Relaxed structures: ZrV4Ru5

One point defect at a time was put into ZrV4Ru5: Zr vacancy; Zr-on-Ru antisite (14-fold site); H interstitial. The perfect cell has 40 atoms. Its lattice was held, and the atoms relaxed.

ZrV4Ru5 (P4/mmm), relaxed in PBEsol:
{"group": "P4/mmm", "cell": {"a": 2.958, "c": 15.933}, "sites": [["Ru", "1d", 0.5, 0.5, 0.5], ["Ru", "2h", 0.5, 0.5, 0.1297], ["Ru", "2h", 0.5, 0.5, 0.3138], ["V", "2g", 0, 0, 0.2128], ["V", "2g", 0, 0, 0.4047], ["Zr", "1a", 0, 0, 0]]}

ZrV4Ru5 (P4/mmm), relaxed in r2SCAN+rVV10:
{"group": "P4/mmm", "cell": {"a": 2.969, "c": 15.994}, "sites": [["Ru", "1d", 0.5, 0.5, 0.5], ["Ru", "2h", 0.5, 0.5, 0.131], ["Ru", "2h", 0.5, 0.5, 0.3145], ["V", "2g", 0, 0, 0.2131], ["V", "2g", 0, 0, 0.4048], ["Zr", "1a", 0, 0, 0]]}

A neutral Zr vacancy in ZrV4Ru5 (P4/mmm), 40-atom cell, relaxed in r2SCAN:
{"group": "I4/mmm", "cell": {"a": 5.954, "c": 32.08}, "sites": [["Ru", "8f", 0.25, 0.25, 0.25], ["Ru", "16m", 0.2492, 0.2492, 0.1566], ["Ru", "16m", 0.2493, 0.2493, 0.4365], ["V", "4e", 0, 0, 0.1047], ["V", "4e", 0, 0, 0.202], ["V", "4e", 0, 0, 0.2985], ["V", "4e", 0, 0, 0.3954], ["V", "8g", 0, 0.5, 0.1049], ["V", "8g", 0, 0.5, 0.2018], ["Zr", "2b", 0, 0, 0.5], ["Zr", "4c", 0, 0.5, 0]]}

A neutral Zr vacancy in ZrV4Ru5 (P4/mmm), 40-atom cell, relaxed in PBEsol:
{"group": "I4/mmm", "cell": {"a": 5.915, "c": 31.865}, "sites": [["Ru", "8f", 0.25, 0.25, 0.25], ["Ru", "16m", 0.2492, 0.2492, 0.1561], ["Ru", "16m", 0.2497, 0.2497, 0.0624], ["V", "4e", 0, 0, 0.1048], ["V", "4e", 0, 0, 0.2019], ["V", "4e", 0, 0, 0.2986], ["V", "4e", 0, 0, 0.3958], ["V", "8g", 0, 0.5, 0.1046], ["V", "8g", 0, 0.5, 0.2017], ["Zr", "2b", 0, 0, 0.5], ["Zr", "4c", 0, 0.5, 0]]}

A neutral Zr vacancy in ZrV4Ru5 (P4/mmm), 40-atom cell, relaxed in r2SCAN+rVV10:
{"group": "I4/mmm", "cell": {"a": 5.938, "c": 31.988}, "sites": [["Ru", "8f", 0.25, 0.25, 0.25], ["Ru", "16m", 0.2492, 0.2492, 0.1564], ["Ru", "16m", 0.2496, 0.2496, 0.4369], ["V", "4e", 0, 0, 0.1047], ["V", "4e", 0, 0, 0.202], ["V", "4e", 0, 0, 0.2985], ["V", "4e", 0, 0, 0.3954], ["V", "8g", 0, 0.5, 0.1048], ["V", "8g", 0, 0.5, 0.2018], ["Zr", "2b", 0, 0, 0.5], ["Zr", "4c", 0, 0.5, 0]]}

A neutral Zr-on-Ru antisite (14-fold site) in ZrV4Ru5 (P4/mmm), 40-atom cell, relaxed in r2SCAN:
{"group": "I4mm", "cell": {"a": 5.954, "c": 32.08}, "sites": [["Ru", "2a", 0, 0, 0.0006], ["Ru", "2a", 0, 0, 0.0934], ["Ru", "2a", 0, 0, 0.1849], ["Ru", "2a", 0, 0, 0.313], ["Ru", "2a", 0, 0, 0.5018], ["Ru", "2a", 0, 0, 0.594], ["Ru", "2a", 0, 0, 0.6846], ["Ru", "2a", 0, 0, 0.8149], ["Ru", "2a", 0, 0, 0.9072], ["Ru", "4b", 0, 0.5, 0.0004], ["Ru", "4b", 0, 0.5, 0.0931], ["Ru", "4b", 0, 0.5, 0.1845], ["Ru", "4b", 0, 0.5, 0.3138], ["Ru", "4b", 0, 0.5, 0.407], ["V", "8c", 0.2477, 0.2477, 0.953], ["V", "8c", 0.2486, 0.2486, 0.8556], ["V", "8c", 0.2496, 0.2496, 0.1438], ["V", "8c", 0.2497, 0.2497, 0.5482], ["Zr", "2a", 0, 0, 0.4064], ["Zr", "8c", 0.2493, 0.2493, 0.7497]]}

A neutral Zr-on-Ru antisite (14-fold site) in ZrV4Ru5 (P4/mmm), 40-atom cell, relaxed in PBEsol:
{"group": "I4mm", "cell": {"a": 5.915, "c": 31.865}, "sites": [["Ru", "2a", 0, 0, 0.0003], ["Ru", "2a", 0, 0, 0.0939], ["Ru", "2a", 0, 0, 0.1859], ["Ru", "2a", 0, 0, 0.3123], ["Ru", "2a", 0, 0, 0.5017], ["Ru", "2a", 0, 0, 0.5944], ["Ru", "2a", 0, 0, 0.6853], ["Ru", "2a", 0, 0, 0.8143], ["Ru", "2a", 0, 0, 0.9069], ["Ru", "4b", 0, 0.5, 0.0004], ["Ru", "4b", 0, 0.5, 0.0935], ["Ru", "4b", 0, 0.5, 0.1853], ["Ru", "4b", 0, 0.5, 0.3134], ["Ru", "4b", 0, 0.5, 0.4067], ["V", "8c", 0.2483, 0.2483, 0.9528], ["V", "8c", 0.249, 0.249, 0.8555], ["V", "8c", 0.2495, 0.2495, 0.1439], ["V", "8c", 0.2498, 0.2498, 0.5482], ["Zr", "2a", 0, 0, 0.4061], ["Zr", "8c", 0.2489, 0.2489, 0.7497]]}

A neutral Zr-on-Ru antisite (14-fold site) in ZrV4Ru5 (P4/mmm), 40-atom cell, relaxed in r2SCAN+rVV10:
{"group": "I4mm", "cell": {"a": 5.938, "c": 31.988}, "sites": [["Ru", "2a", 0, 0, 0.0005], ["Ru", "2a", 0, 0, 0.0936], ["Ru", "2a", 0, 0, 0.1852], ["Ru", "2a", 0, 0, 0.3128], ["Ru", "2a", 0, 0, 0.5018], ["Ru", "2a", 0, 0, 0.5941], ["Ru", "2a", 0, 0, 0.6849], ["Ru", "2a", 0, 0, 0.8147], ["Ru", "2a", 0, 0, 0.9071], ["Ru", "4b", 0, 0.5, 0.0005], ["Ru", "4b", 0, 0.5, 0.0932], ["Ru", "4b", 0, 0.5, 0.1847], ["Ru", "4b", 0, 0.5, 0.3137], ["Ru", "4b", 0, 0.5, 0.4069], ["V", "8c", 0.2478, 0.2478, 0.953], ["V", "8c", 0.2486, 0.2486, 0.8556], ["V", "8c", 0.2496, 0.2496, 0.1438], ["V", "8c", 0.2498, 0.2498, 0.5482], ["Zr", "2a", 0, 0, 0.4064], ["Zr", "8c", 0.2492, 0.2492, 0.7497]]}

A neutral H interstitial in ZrV4Ru5 (P4/mmm), 40-atom cell, relaxed in r2SCAN:
{"group": "I4/mmm", "cell": {"a": 5.954, "c": 32.08}, "sites": [["H", "2b", 0, 0, 0.5], ["Ru", "4d", 0, 0.5, 0.25], ["Ru", "4e", 0, 0, 0.0664], ["Ru", "4e", 0, 0, 0.1576], ["Ru", "4e", 0, 0, 0.2502], ["Ru", "4e", 0, 0, 0.3433], ["Ru", "4e", 0, 0, 0.4348], ["Ru", "8g", 0, 0.5, 0.0661], ["Ru", "8g", 0, 0.5, 0.1574], ["V", "16m", 0.2498, 0.2498, 0.2975], ["V", "16m", 0.2498, 0.2498, 0.1067], ["Zr", "8h", 0.2455, 0.2455, 0]]}

A neutral H interstitial in ZrV4Ru5 (P4/mmm), 40-atom cell, relaxed in PBEsol:
{"group": "I4/mmm", "cell": {"a": 5.915, "c": 31.865}, "sites": [["H", "2b", 0, 0, 0.5], ["Ru", "4d", 0, 0.5, 0.25], ["Ru", "4e", 0, 0, 0.0658], ["Ru", "4e", 0, 0, 0.1572], ["Ru", "4e", 0, 0, 0.2501], ["Ru", "4e", 0, 0, 0.3435], ["Ru", "4e", 0, 0, 0.4352], ["Ru", "8g", 0, 0.5, 0.0653], ["Ru", "8g", 0, 0.5, 0.157], ["V", "16m", 0.2498, 0.2498, 0.2975], ["V", "16m", 0.2499, 0.2499, 0.1066], ["Zr", "8h", 0.2455, 0.2455, 0]]}

A neutral H interstitial in ZrV4Ru5 (P4/mmm), 40-atom cell, relaxed in r2SCAN+rVV10:
{"group": "I4/mmm", "cell": {"a": 5.938, "c": 31.988}, "sites": [["H", "2b", 0, 0, 0.5], ["Ru", "4d", 0, 0.5, 0.25], ["Ru", "4e", 0, 0, 0.0662], ["Ru", "4e", 0, 0, 0.1575], ["Ru", "4e", 0, 0, 0.2502], ["Ru", "4e", 0, 0, 0.3433], ["Ru", "4e", 0, 0, 0.4349], ["Ru", "8g", 0, 0.5, 0.0659], ["Ru", "8g", 0, 0.5, 0.1573], ["V", "16m", 0.2498, 0.2498, 0.2975], ["V", "16m", 0.2498, 0.2498, 0.1067], ["Zr", "8h", 0.2454, 0.2454, 0]]}
